Computed properties of Pt2CdGa2 (P-3m1)

Pt2CdGa2 was built from Pt2ZnGa2 (P-3m1) by replacing Zn by Cd.

Method
Our DFT code relaxed the cell in r2SCAN, with our DFT code's soft PAW datasets, plane waves to 500 eV, Gaussian smearing of 0.1 eV. That geometry also served for RPA@r2SCAN (VASP). A copy was also relaxed with the hybrid HSE06 (our DFT code) and PBEsol (our DFT code).

Computing times, on virtual CPUs of a shared AMD EPYC server
Method | k-points | One run
r2SCAN (our DFT code) | 10×10×7 | 37 s on 1 CPU
r2SCAN (VASP) | 10×10×7 | not given
PBEsol (our DFT code) | 10×10×7 | 27 s on 1 CPU
SCAN (VASP) | 10×10×7 | not given
TM (VASP) | 10×10×7 | not given
HSE06 (our DFT code) | 8×8×6 | 41 s on 4 CPUs
HISS (our DFT code) | 8×8×6 | 33 s on 4 CPUs
RPA@r2SCAN (VASP) | n/a | not given
One run is the wall time to compute the 5-atom cell from scratch, at fixed geometry with those k-points, plus any analysis of its bands, orbitals and charges, which differs between methods. The RPA's time for a cell covers about twenty starts of its program, on the primitive cell and several k-meshes, which count as one run.

The RPA's numerical error is about 5 meV per atom in a crystal with a clear gap and 15 in one without, or at times three times that, so it doesn't resolve smaller differences. HSE06 tends to make a metal's bands too wide and its moments too large, so a GGA is often nearer to measurement. The density of states is a broadened average over interpolated bands, and can be 20% or more from the value at the Fermi level itself.

Structure
The crystal is trigonal, P-3m1 (No. 164), with a = 4.424 Å, c = 5.200 Å. Its sites are Cd 1a (0, 0, 0); Ga 2d (2/3, 1/3, 0.337); Pt 2d (1/3, 2/3, 0.189).

Properties
Property | r2SCAN | HSE06 | PBEsol | RPA@r2SCAN
Formation energy (eV/atom) | −0.526 | −0.609 | −0.468 | −0.503
Volume per atom (Å³) | 17.63 | 17.71 | 17.38 | n/a
Bulk modulus (GPa) | n/a | 135 | 141 | n/a
Density of states at E_F (states/eV per atom) | 0.33 | 0.29 | 0.36 | n/a
Highest phonon at Γ (cm⁻¹) | 217 | 220 | 221 | n/a

It has no band gap in r2SCAN. It has none in HSE06 or HISS either.

Stability
At 0 K, r2SCAN finds no imaginary vibration at the zone centre.